Relaxed structures: Hf2NiGe2

Films of Hf2NiGe2 with (010) faces were cut to different thicknesses. Each has the bulk's composition, and bare surfaces. Indices refer to the conventional cell of the ordered crystal (C2/m). The in-plane lattice was held at the bulk's, and all atoms relaxed.

Hf2NiGe2 (C2/m), relaxed in PBEsol:
{"group": "C2/m", "cell": {"a": 9.73, "b": 3.9, "c": 9.539, "beta": 117.31}, "sites": [["Ge", "4i", 0.03, 0.5, 0.3819], ["Ge", "4i", 0.1509, 0.5, 0.0609], ["Hf", "4i", 0.0038, 0, 0.1745], ["Hf", "4i", 0.1859, 0, 0.6061], ["Ni", "4i", 0.2153, 0.5, 0.8408]]}

The (010) surface of Hf2NiGe2 (C2/m), 3.9 Å film, relaxed in r2SCAN:
20
Lattice="9.602 -0.007 0 -4.5001 8.6826 0 0 0 14.9506" pbc="T T F"
Ge -0.064 1.735 6.129
Ge 5.166 6.94 6.129
Ge 3.559 0.249 6.196
Ge 1.543 8.426 6.196
Ni 7.124 2.05 6.44
Ni -2.022 6.626 6.44
Hf 2.31 2.76 6.852
Hf 2.792 5.916 6.852
Hf -0.763 4.274 7.161
Hf 5.864 4.402 7.161
Hf 8.115 0.06 7.789
Hf -3.013 8.615 7.789
Hf 5.042 1.574 8.098
Hf 0.06 7.101 8.098
Ni 0.228 2.285 8.511
Ni 4.874 6.391 8.511
Ge 7.416 2.599 8.821
Ge 3.793 4.085 8.755
Ge 1.309 4.591 8.755
Ge -2.315 6.076 8.821

The (010) surface of Hf2NiGe2 (C2/m), 3.9 Å film, relaxed in PBEsol:
20
Lattice="9.5374 -0.0007 0 -4.4642 8.6437 0 0 0 14.9506" pbc="T T F"
Ge -0.062 1.67 6.142
Ge 5.136 6.973 6.142
Ge 3.51 0.241 6.198
Ge 1.563 8.402 6.198
Ni 7.077 2.038 6.452
Ni -2.004 6.605 6.452
Hf 2.297 2.74 6.89
Hf 2.776 5.903 6.89
Hf -0.746 4.252 7.09
Hf 5.819 4.391 7.09
Hf 8.051 0.069 7.861
Hf -2.978 8.574 7.861
Hf 5.008 1.581 8.06
Hf 0.065 7.062 8.06
Ni 0.228 2.283 8.498
Ni 4.845 6.36 8.498
Ge 7.368 2.651 8.808
Ge 3.796 4.08 8.752
Ge 1.278 4.563 8.752
Ge -2.295 5.992 8.808

The (010) surface of Hf2NiGe2 (C2/m), 5.9 Å film, relaxed in r2SCAN:
30
Lattice="9.602 -0.007 0 -4.5001 8.6826 0 0 0 16.9011" pbc="T T F"
Ge -0.144 1.376 6.203
Ge 5.246 7.3 6.203
Ge 3.531 0.131 6.444
Ge 1.571 8.544 6.444
Ni 7.105 2.022 6.461
Ni -2.003 6.654 6.461
Hf -0.663 4.178 6.56
Hf 5.765 4.498 6.56
Hf 2.282 2.657 6.741
Hf 2.82 6.019 6.741
Hf 7.98 0.076 8.451
Hf 4.93 1.574 8.451
Ni 0.202 2.324 8.451
Ge 7.339 3.001 8.451
Ge 3.889 4.083 8.451
Ge 1.213 4.593 8.451
Ge -2.237 5.675 8.451
Ni 4.9 6.351 8.451
Hf 0.172 7.101 8.451
Hf -2.878 8.599 8.451
Hf 2.282 2.657 10.161
Hf 2.82 6.019 10.161
Hf -0.663 4.178 10.341
Hf 5.765 4.498 10.341
Ni 7.105 2.022 10.44
Ni -2.003 6.654 10.44
Ge 3.531 0.131 10.457
Ge 1.571 8.544 10.457
Ge -0.144 1.376 10.698
Ge 5.246 7.3 10.698

The (010) surface of Hf2NiGe2 (C2/m), 5.9 Å film, relaxed in PBEsol:
30
Lattice="9.5374 -0.0007 0 -4.4642 8.6437 0 0 0 16.9011" pbc="T T F"
Ge -0.147 1.375 6.215
Ge 5.221 7.268 6.215
Ge 3.497 0.135 6.457
Ni 7.043 2.021 6.457
Ni -1.97 6.622 6.457
Ge 1.576 8.508 6.457
Hf -0.659 4.18 6.567
Hf 5.733 4.463 6.567
Hf 2.275 2.644 6.758
Hf 2.798 5.999 6.758
Hf 7.939 0.078 8.451
Hf 4.895 1.577 8.451
Ni 0.191 2.316 8.451
Ge 7.297 2.992 8.451
Ge 3.861 4.08 8.451
Ge 1.213 4.563 8.451
Ge -2.223 5.651 8.451
Ni 4.882 6.327 8.451
Hf 0.178 7.066 8.451
Hf -2.866 8.565 8.451
Hf 2.275 2.644 10.143
Hf 2.798 5.999 10.143
Hf -0.659 4.18 10.334
Hf 5.733 4.463 10.334
Ge 3.497 0.135 10.444
Ni 7.043 2.021 10.444
Ni -1.97 6.622 10.444
Ge 1.576 8.508 10.444
Ge -0.147 1.375 10.686
Ge 5.221 7.268 10.686

The (010) surface of Hf2NiGe2 (C2/m), 7.8 Å film, relaxed in r2SCAN:
40
Lattice="9.602 -0.007 0 -4.5001 8.6826 0 0 0 18.8517" pbc="T T F"
Ge -0.118 1.455 6.224
Ge 5.219 7.221 6.224
Ge 3.548 0.158 6.37
Ge 1.554 8.517 6.37
Ni 7.123 2.01 6.493
Ni -2.021 6.666 6.493
Hf -0.622 4.27 6.596
Hf 5.724 4.405 6.596
Hf 2.328 2.715 6.733
Hf 2.774 5.961 6.733
Hf 1.624 0 8.302
Hf 7.978 -0.007 8.302
Hf 4.987 1.602 8.398
Ni 0.206 2.461 8.424
Ni 4.896 6.215 8.424
Hf 0.115 7.074 8.398
Ge 7.408 3.037 8.496
Ge 3.858 4.082 8.543
Ge 1.244 4.594 8.543
Ge -2.306 5.639 8.496
Ge 3.494 0.252 10.308
Ge 1.608 8.423 10.308
Ge -0.056 1.297 10.356
Ni 7.146 1.874 10.428
Ni -2.044 6.802 10.428
Ge 5.158 7.378 10.356
Hf 2.365 2.733 10.453
Hf -0.626 4.341 10.55
Hf 5.728 4.335 10.55
Hf 2.737 5.943 10.453
Hf 5.024 1.619 12.118
Hf 0.078 7.056 12.118
Hf 7.974 0.064 12.256
Hf -2.872 8.611 12.256
Ni 0.229 2.324 12.358
Ni 4.873 6.351 12.358
Ge 3.804 4.176 12.482
Ge 1.298 4.499 12.482
Ge 7.469 2.88 12.628
Ge -2.368 5.796 12.628

The (010) surface of Hf2NiGe2 (C2/m), 7.8 Å film, relaxed in PBEsol:
40
Lattice="9.5374 -0.0007 0 -4.4642 8.6437 0 0 0 18.8517" pbc="T T F"
Ge -0.117 1.449 6.241
Ge 5.19 7.194 6.241
Ge 3.509 0.169 6.372
Ge 1.564 8.474 6.372
Ni 7.066 1.999 6.494
Ni -1.993 6.644 6.494
Hf -0.609 4.273 6.614
Hf 5.682 4.37 6.614
Hf 2.322 2.709 6.765
Hf 2.752 5.934 6.765
Hf 1.604 0.002 8.308
Hf 3.469 8.641 8.308
Hf 4.956 1.601 8.382
Ni 0.211 2.452 8.43
Ni 4.862 6.191 8.43
Hf 0.117 7.042 8.382
Ge 7.363 3.027 8.494
Ge -2.29 5.616 8.494
Ge 3.833 4.066 8.568
Ge 1.24 4.576 8.568
Ge 3.472 0.255 10.284
Ge 1.601 8.388 10.284
Ge -0.058 1.294 10.357
Ni 7.094 1.869 10.422
Ni -2.021 6.774 10.422
Ge 5.131 7.349 10.357
Hf 2.349 2.721 10.469
Hf -0.628 4.324 10.543
Hf 5.701 4.319 10.543
Hf 2.724 5.922 10.469
Hf 4.984 1.612 12.087
Hf 0.09 7.031 12.087
Hf 7.914 0.048 12.238
Hf -2.841 8.595 12.238
Ni 0.239 2.322 12.358
Ni 4.834 6.321 12.358
Ge 3.796 4.153 12.48
Ge 1.277 4.49 12.48
Ge 7.423 2.872 12.611
Ge -2.349 5.771 12.611
